Eu2Ag6AlGa3 (P-6m2)

Eu2Ag6AlGa3 was built from SrAg3Ga2 (P6/mmm) by replacing 25% of the Ga by Al in an ordered pattern, then replacing Sr by Eu.

How was it computed?
The geometry is from PBEsol (420 eV cutoff) under symmetry constraints. Values from the hybrid HSE06 follow a separate relaxation.

Computing times, on virtual CPUs of a shared AMD EPYC server
Method | k-points | One run
PBEsol | 7×7×4 | 2.1 min on 1 CPU
r2SCAN | 7×7×4 | 2.5 min on 2 CPUs
HSE06 | 7×7×4 | 5.4 min on 16 CPUs
One run is the wall time to compute the 12-atom cell from scratch, at fixed geometry with those k-points, plus any analysis of its bands, orbitals and charges, which differs between methods.

PBEsol: This metal's shear constants change too much with the k-mesh or smearing to give. PBEsol: Without U the 4f levels lie too near the Fermi level. HSE06: An open 4f shell can settle in one of several states, which need not be the lowest. HSE06 tends to make a metal's bands too wide and its moments too large, so a GGA is often nearer to measurement. Bulk Eu2Ag6AlGa3 was computed with parallel spins. At its relaxed geometry under PBEsol, the lower of two antiparallel starts ends within 15 meV per magnetic atom, so the true order is left open.

What does the calculation predict?
Formation energy (eV/atom): PBEsol gives −0.281, HSE06 gives −0.244
Spin moment per atom (μB): PBEsol gives 1.18, HSE06 gives 1.22
Volume per atom (Å³): PBEsol gives 19.59, HSE06 gives 20.92
Bulk modulus (GPa): PBEsol gives 80

It has no band gap in PBEsol, and the states at the Fermi level are mainly Eu f. It has none in HSE06 either.

What is known of its stability?
At 0 K, PBEsol finds no imaginary vibration at the zone centre.

Where are the atoms?
data_Eu2Ag6AlGa3
_symmetry_space_group_name_H-M 'P-6m2'
_symmetry_Int_Tables_number 187
_cell_length_a 5.655
_cell_length_b 5.655
_cell_length_c 8.487
_cell_angle_alpha 90
_cell_angle_beta 90
_cell_angle_gamma 120
loop_
_atom_site_label
_atom_site_fract_x
_atom_site_fract_y
_atom_site_fract_z
Al1 0.3333 0.6667 0
Ga1 0.3333 0.6667 0.5
Ga2 0.6667 0.3333 0
Ga3 0.6667 0.3333 0.5
Eu1 0 0 0
Eu2 0 0 0.5
Ag1 0.0007 0.5003 0.249